Relaxed structures: BeHg3Te4

In BeHg3Te4, one Hg atom in 12 (site 2 of 2) was replaced by Cd or Au. All runs used one cell of 32 atoms, in which the atoms and the lattice relaxed.

Cd substituting for Hg (site 2 of 2) in BeHg3Te4 (I-42m), 1 in 12, relaxed in r2SCAN (VASP):
{"group": "I-4", "cell": {"a": 8.978, "c": 25.184}, "sites": [["Be", "8g", 0.2494, 0.7497, 0.375], ["Cd", "2a", 0, 0, 0], ["Hg", "2b", 0, 0, 0.5], ["Hg", "2c", 0, 0.5, 0.25], ["Hg", "2d", 0, 0.5, 0.75], ["Hg", "4e", 0, 0, 0.25], ["Hg", "4f", 0, 0.5, 0.5], ["Hg", "8g", 0.2498, 0.2499, 0.875], ["Te", "8g", 0.0258, 0.75, 0.318], ["Te", "8g", 0.0262, 0.2499, 0.5681], ["Te", "8g", 0.0265, 0.2494, 0.0678], ["Te", "8g", 0.0265, 0.75, 0.818]]}

Cd substituting for Hg (site 2 of 2) in BeHg3Te4 (I-42m), 1 in 12, relaxed in PBEsol (VASP):
{"group": "I-4", "cell": {"a": 8.893, "c": 24.965}, "sites": [["Be", "8g", 0.2495, 0.7497, 0.375], ["Cd", "2a", 0, 0, 0], ["Hg", "2b", 0, 0, 0.5], ["Hg", "2c", 0, 0.5, 0.25], ["Hg", "2d", 0, 0.5, 0.75], ["Hg", "4e", 0, 0, 0.25], ["Hg", "4f", 0, 0.5, 0.5], ["Hg", "8g", 0.2497, 0.2498, 0.8751], ["Te", "8g", 0.0256, 0.75, 0.3181], ["Te", "8g", 0.0262, 0.2499, 0.5681], ["Te", "8g", 0.0264, 0.75, 0.8181], ["Te", "8g", 0.0264, 0.2493, 0.0679]]}

Au substituting for Hg (site 2 of 2) in BeHg3Te4 (I-42m), 1 in 12, relaxed in r2SCAN (VASP):
{"group": "I-4", "cell": {"a": 8.911, "c": 25.263}, "sites": [["Au", "2a", 0, 0, 0], ["Be", "8g", 0.248, 0.2482, 0.1245], ["Hg", "2b", 0, 0, 0.5], ["Hg", "2c", 0, 0.5, 0.25], ["Hg", "2d", 0, 0.5, 0.75], ["Hg", "4e", 0, 0, 0.2508], ["Hg", "4f", 0, 0.5, 0.0028], ["Hg", "8g", 0.2465, 0.7495, 0.1231], ["Te", "8g", 0.0249, 0.7506, 0.8181], ["Te", "8g", 0.0264, 0.749, 0.3189], ["Te", "8g", 0.0264, 0.252, 0.5676], ["Te", "8g", 0.0267, 0.2402, 0.0658]]}

Au substituting for Hg (site 2 of 2) in BeHg3Te4 (I-42m), 1 in 12, relaxed in PBEsol (VASP):
{"group": "I-4", "cell": {"a": 8.83, "c": 25.04}, "sites": [["Au", "2a", 0, 0, 0], ["Be", "8g", 0.2479, 0.2485, 0.1245], ["Hg", "2b", 0, 0, 0.5], ["Hg", "2c", 0, 0.5, 0.25], ["Hg", "2d", 0, 0.5, 0.75], ["Hg", "4e", 0, 0, 0.2507], ["Hg", "4f", 0, 0.5, 0.0028], ["Hg", "8g", 0.2466, 0.7493, 0.1233], ["Te", "8g", 0.0249, 0.7505, 0.8182], ["Te", "8g", 0.0264, 0.252, 0.5676], ["Te", "8g", 0.0264, 0.7492, 0.3188], ["Te", "8g", 0.0266, 0.2399, 0.0658]]}
